Relaxed structures: Cu2InAlO4

One point defect at a time was put into Cu2InAlO4: In-on-Al antisite; Cu vacancy; In vacancy. The perfect cell has 32 atoms. Its lattice was held, and the atoms relaxed.

A neutral In-on-Al antisite in Cu2InAlO4 (Pnnm), 32-atom cell, relaxed in PBE (VASP):
{"group": "C2/m", "cell": {"a": 10.952, "b": 6.197, "c": 11.494, "beta": 90.0}, "sites": [["Al", "2b", 0, 0.5, 0], ["Al", "4f", 0.25, 0.25, 0.5], ["Cu", "4i", 0.1632, 0.5, 0.747], ["Cu", "4i", 0.1755, 0, 0.7426], ["Cu", "8j", 0.0895, 0.2664, 0.2512], ["In", "2a", 0, 0, 0], ["In", "2c", 0, 0, 0.5], ["In", "2d", 0, 0.5, 0.5], ["In", "4e", 0.25, 0.25, 0], ["O", "4i", 0.1494, 0.5, 0.9076], ["O", "4i", 0.1658, 0, 0.9019], ["O", "4i", 0.1791, 0.5, 0.5869], ["O", "4i", 0.1805, 0, 0.5833], ["O", "8j", 0.0757, 0.2747, 0.0912], ["O", "8j", 0.1019, 0.2499, 0.4116]]}

A neutral Cu vacancy in Cu2InAlO4 (Pnnm), 32-atom cell, spin-polarized, relaxed in PBE (VASP):
31
Lattice="0 0 6.1973 5.4759 0 3.0986 0 11.4941 0" pbc="T T T"
O 0.811 1.001 1.544
Cu 0.931 2.844 1.522
O 1.068 4.692 1.538
Al 0.021 0.009 3.099
O 3.913 1.06 3.099
Cu 3.713 2.906 3.099
O 3.471 4.741 3.099
In 5.425 5.753 3.099
O 1.897 6.731 3.099
Cu 1.791 8.594 3.099
O 1.683 10.47 3.099
O 4.326 6.809 4.633
Cu 4.562 8.641 4.584
O 4.767 10.47 4.605
In 2.801 0.047 4.665
O 0.811 1.001 4.653
Cu 0.931 2.844 4.676
O 1.068 4.692 4.659
Al 2.708 5.721 4.689
O 3.908 0.967 6.197
O 3.447 4.818 6.197
In 5.394 5.677 6.197
O 1.874 6.783 6.197
Cu 1.732 8.616 6.197
O 1.665 10.46 6.197
Al 0.047 11.479 6.197
In 2.801 0.047 7.73
Al 2.708 5.721 7.706
O 4.326 6.809 7.761
Cu 4.562 8.641 7.81
O 4.767 10.47 7.789

A neutral In vacancy in Cu2InAlO4 (Pnnm), 32-atom cell, spin-polarized, relaxed in PBE (VASP):
{"group": "C2/m", "cell": {"a": 10.952, "b": 6.197, "c": 11.494, "beta": 90.0}, "sites": [["Al", "2a", 0, 0, 0], ["Al", "2b", 0, 0.5, 0], ["Al", "4f", 0.25, 0.25, 0.5], ["Cu", "4i", 0.165, 0.5, 0.7488], ["Cu", "4i", 0.1714, 0, 0.7429], ["Cu", "8j", 0.0934, 0.2582, 0.2508], ["In", "2d", 0, 0.5, 0.5], ["In", "4e", 0.25, 0.25, 0], ["O", "4i", 0.148, 0.5, 0.9108], ["O", "4i", 0.1487, 0, 0.9071], ["O", "4i", 0.177, 0.5, 0.5904], ["O", "4i", 0.1878, 0, 0.5867], ["O", "8j", 0.0707, 0.249, 0.088], ["O", "8j", 0.1086, 0.2597, 0.4063]]}
